Relaxed structures: CoNiC4

In CoNiC4, every Ni atom was replaced by Fe or Au. Each began in the structure of CoNiC4, and the atoms and the lattice relaxed within its symmetry.

CoAuC4 (R-3m), held on the lattice of CoNiC4, relaxed in PBEsol (Quantum ESPRESSO):
{"group": "R-3m", "cell": {"a": 3.318, "c": 14.679}, "sites": [["Au", "3b", 0, 0, 0.5], ["C", "6c", 0, 0, 0.1239], ["C", "6c", 0, 0, 0.3536], ["Co", "3a", 0, 0, 0]]}
